MnCo2Se4 (C2/m)

This crystal was derived from FeCo2Se4 (C2/m) by replacing Fe by Mn.

How was it computed?
Structure relaxed by r2SCAN in the program VASP. Relaxed separately: PBEsol (VASP) and the machine-learned potential SevenNet-l3i5.

Computing times, on virtual CPUs of a shared Intel Xeon server
Method | k-points | One run
r2SCAN (VASP) | 12×8×12 | not given
r2SCAN (GPAW) | 12×8×12 | 46 min on 8 CPUs
PBEsol (VASP) | 12×8×12 | not given
SevenNet-l3i5 | n/a | 1.2 s on 1 CPU
One run is the wall time to compute the 7-atom cell from scratch, at fixed geometry with those k-points, plus any analysis of its bands, orbitals and charges, which differs between methods.

r2SCAN tends to overstate a metal's moments. The formation energy's elemental references include antiferromagnetic fcc Mn. The density of states is a broadened average over interpolated bands, and can be 20% or more from the value at the Fermi level itself. The spins were started parallel, and another order may lie lower.

What does the calculation predict?
Property | r2SCAN | PBEsol | SevenNet-l3i5
Formation energy (eV/atom) | n/a | −0.370 | −0.321
Spin moment per atom (μB) | 0.71 | 0.33 | n/a
Volume per atom (Å³) | 18.10 | 15.85 | 16.88
Bulk modulus (GPa) | n/a | n/a | 68
Density of states at E_F (states/eV per atom) | 0.20 | 0.62 | n/a

It has no band gap in r2SCAN, and the states at the Fermi level are mainly Co d and Se p.

What is known of its stability?
At 0 K, SevenNet-l3i5 finds no imaginary vibration in a supercell of 56 atoms.

Where are the atoms?
The crystal is monoclinic (C2/m). Its primitive cell in JSON:
{"lattice_angstrom": [[0.0, 3.6125, 0.0], [-3.1652, 0.0, 5.3869], [6.4495, -1.8063, 0.104]], "species": ["Mn", "Co", "Co", "Se", "Se", "Se", "Se"], "fractional": [[0.0, 0.0, 0.0], [0.2524, 0.2627, 0.5047], [0.7476, 0.7373, 0.4953], [0.1403, 0.4742, 0.2806], [0.8597, 0.5258, 0.7194], [0.3601, 0.0316, 0.7202], [0.6399, 0.9684, 0.2798]]}